Computed properties of Mn6FePtN2 (P4/mmm)

Mn6FePtN2 was derived from Mn6RuPtN2 (P4/mmm; itself made from Mn3IrN by substitution) by replacing Ru by Fe.

The geometry is from PBE (VASP, 520 eV cutoff) under symmetry constraints. Single-point runs followed with LAK (VASP). Values from the machine-learned potential PET-OMat-S follow a separate relaxation.

Computing times, on virtual CPUs of a shared server
Method | k-points | One run
PBE (VASP) | 8×8×4 | 5.2 min on 16 CPUs
LAK (VASP) | 8×8×4 | 7 min on 8 CPUs
PET-OMat-S | n/a | under 1 s on 1 CPU
One run is the wall time to compute the 10-atom cell from scratch, at fixed geometry with those k-points, plus any analysis of its bands, orbitals and charges, which differs between methods.

The density of states is a broadened average over interpolated bands, and can be 20% or more from the value at the Fermi level itself. The formation energy's elemental references include antiferromagnetic fcc Mn. The spins were started parallel, and another order may lie lower.

Property | Method and value
Formation energy (eV/atom) | PET-OMat-S gives −0.283
Spin moment per atom (μB) | LAK gives 2.30
Volume per atom (Å³) | PET-OMat-S gives 11.52
Bulk modulus (GPa) | PET-OMat-S gives 98
Density of states at E_F (states/eV per atom) | LAK gives 0.58

At 0 K, PET-OMat-S finds no imaginary vibration in a supercell of 40 atoms.

The crystal is tetragonal, P4/mmm (No. 123), with a = 3.851 Å, c = 7.693 Å. Its sites are N 2h (1/2, 1/2, 0.248); Mn 1c (1/2, 1/2, 0), 4i (0, 1/2, 0.226), 1d (1/2, 1/2, 1/2); Fe 1a (0, 0, 0); Pt 1b (0, 0, 1/2).